Computed properties of Zr5Ru3 (P4/mmm)

This crystal was built from Ti5Ru3 (P4/mmm) by replacing Ti by Zr.

How was it computed?
The DFT code relaxed the cell in r2SCAN, with the DFT code's soft PAW datasets, plane waves to 500 eV, Gaussian smearing of 0.1 eV. A copy was also relaxed with the hybrid HSE06, PBEsol and the machine-learned potential MACE-MPA-0.

Computing times, on virtual CPUs of a shared AMD EPYC server
Method | k-points | One run
r2SCAN | 12×12×3 | 62 s on 1 CPU
PBEsol | 12×12×3 | 40 s on 1 CPU
r2SCAN (second run) | 12×12×3 | 37 s on 1 CPU
HSE06 | 10×10×3 | 48 s on 8 CPUs
MACE-MPA-0 | n/a | under 1 s on 1 CPU
One run is the wall time to compute the 8-atom cell from scratch, at fixed geometry with those k-points, plus any analysis of its bands, orbitals and charges, which differs between methods.

HSE06 tends to make a metal's bands too wide and its moments too large, so a GGA is often nearer to measurement. The density of states is a broadened average over interpolated bands, and can be 20% or more from the value at the Fermi level itself.

Where are the atoms?
The crystal is tetragonal (P4/mmm). Its primitive cell in extended XYZ format, in Å:
8
Lattice="3.2789 0 0 0 3.2789 0 0 0 13.8427" pbc="T T T"
Zr 0 0 0
Zr 0 0 3.238
Zr 0 0 10.605
Zr 1.639 1.639 5.308
Zr 1.639 1.639 8.535
Ru 0 0 6.921
Ru 1.639 1.639 1.618
Ru 1.639 1.639 12.225

What does the calculation predict?
Formation energy (eV/atom): r2SCAN gives −0.529, HSE06 gives −0.627, PBEsol gives −0.475, MACE-MPA-0 gives −0.469
Volume per atom (Å³): r2SCAN gives 18.60, HSE06 gives 18.46, PBEsol gives 18.05, MACE-MPA-0 gives 18.80
Bulk modulus (GPa): PBEsol gives 161, MACE-MPA-0 gives 164
Density of states at E_F (states/eV per atom): r2SCAN gives 0.64, HSE06 gives 0.51, PBEsol gives 0.70
Shear modulus (GPa): PBEsol gives 71, MACE-MPA-0 gives 58
Debye temperature from elasticity (K): PBEsol gives 362, MACE-MPA-0 gives 330

It has no band gap in r2SCAN, and the states at the Fermi level are mainly Zr d and Ru d. It has none in HSE06 either.

What is known of its stability?
At 0 K, r2SCAN finds no imaginary vibration at the zone centre.